Relaxed structures: PbSnO2

Biaxial strain was applied to a sheet of PbSnO2 in its plane. Positive strain is tensile. Only the atoms relaxed in the strained cells.

A sheet of PbSnO2, relaxed in PBE (GPAW):
8
Lattice="4.1536 0 0 0 7.3968 0 0 0 15.4294" pbc="T T F"
Pb 3.115 0.942 6.483
Sn 3.115 4.601 6.58
O 1.038 0.997 7.625
O 1.038 4.554 7.558
O 3.115 6.4 7.805
O 3.115 2.843 7.872
Sn 1.038 2.795 8.85
Pb 1.038 6.455 8.946

A sheet of PbSnO2, +0.8% biaxial strain in its plane, relaxed in PBE (GPAW):
8
Lattice="4.1865 0 0 0 7.4562 0 0 0 15.4294" pbc="T T F"
Pb 3.14 0.952 6.497
Sn 3.14 4.636 6.587
O 1.047 1.008 7.627
O 1.047 4.588 7.559
O 3.14 6.449 7.802
O 3.14 2.868 7.871
Sn 1.047 2.82 8.842
Pb 1.047 6.504 8.932

A sheet of PbSnO2, +1.6% biaxial strain in its plane, relaxed in PBE (GPAW):
8
Lattice="4.2197 0 0 0 7.5154 0 0 0 15.4294" pbc="T T F"
Pb 3.165 0.962 6.512
Sn 3.165 4.671 6.595
O 1.055 1.018 7.629
O 1.055 4.622 7.559
O 3.165 6.497 7.8
O 3.165 2.893 7.87
Sn 1.055 2.844 8.834
Pb 1.055 6.553 8.917

A sheet of PbSnO2, +3.2% biaxial strain in its plane, relaxed in PBE (GPAW):
8
Lattice="4.2862 0 0 0 7.6337 0 0 0 15.4294" pbc="T T F"
Pb 3.215 0.982 6.542
Sn 3.215 4.741 6.612
O 1.072 1.041 7.633
O 1.072 4.69 7.56
O 3.215 6.593 7.797
O 3.215 2.944 7.87
Sn 1.072 2.892 8.818
Pb 1.072 6.651 8.887
